Ga4PAs2Bi (Amm2)

Ga4PAs2Bi was modelled from Ga4PAs2Sb (Amm2; itself made from GaAs by substitution) by replacing Sb by Bi.

r2SCAN: meta-GGA DFT (our DFT code), gave the structure
PBEsol: plane-wave DFT (our DFT code), relaxed for itself

Computing times, on virtual CPUs of a shared AMD EPYC server
Method | k-points | One run
r2SCAN (our DFT code) | 9×6×6 | 2.9 min on 1 CPU
PBEsol (our DFT code) | 9×6×6 | 1.8 min on 1 CPU
rMGGAC (VASP) | 9×6×6 | not given
r2SCAN+rVV10 (our DFT code) | 9×6×6 | 85 s on 1 CPU
HSE06 (our DFT code) | 9×6×6 | 1.8 min on 8 CPUs
One run is the wall time to compute the 8-atom cell from scratch, at fixed geometry with those k-points, plus any analysis of its bands, orbitals and charges, which differs between methods.

The formation energy's elemental references include orthorhombic P. For the thermal conductivity, force constants were fitted to randomly displaced supercells, with k-meshes of their own, for the phonons' Boltzmann equation with three-phonon, four-phonon and isotope scattering. The crystal is perfect, ordered and at its 0 K volume, and conduction and scattering by electrons are left out. With r2SCAN or PBEsol, half of about 90 measured crystals came within a fifth and nine in ten within a factor of 2, not counting the softest and most anharmonic, for which no value is given. Where a gap was too narrow for Born charges, long-range dipole forces are left out, which in tests changed a value by up to about 10%. A random alloy can conduct several times less than an ordered one, and tens of times less if its masses differ widely. A learned potential lacks long-range dipole forces, and is typically 10 to 25% from DFT.

Method | Formation energy (eV/atom) | Volume per atom (Å³) | Mean lattice thermal conductivity at 300 K (W/(m K)) | Bulk modulus (GPa)
r2SCAN | −0.283 | 24.26 | 12.7 | n/a
PBEsol | −0.171 | 24.10 | 9.1 | 61

It has no band gap in r2SCAN. rMGGAC in the program VASP disagrees on the band gap, giving 0.39 eV. The tight-binding model GFN1-xTB disagrees on the volume per atom, giving 26.85 Å³.

At 0 K, r2SCAN finds no imaginary vibration at the zone centre.

The crystal is orthorhombic (Amm2). Its primitive cell in extended XYZ format, in Å:
8
Lattice="4.0839 0 0 0 4.1001 5.7948 0 -4.1001 5.7948" pbc="T T T"
P 2.042 0 4.331
Ga 0 0 0.165
Ga 2.042 -1.904 2.857
Ga 2.042 1.904 2.857
Ga 0 0 5.727
As 0 -2.049 7.248
As 0 2.049 7.248
Bi 2.042 0 10.13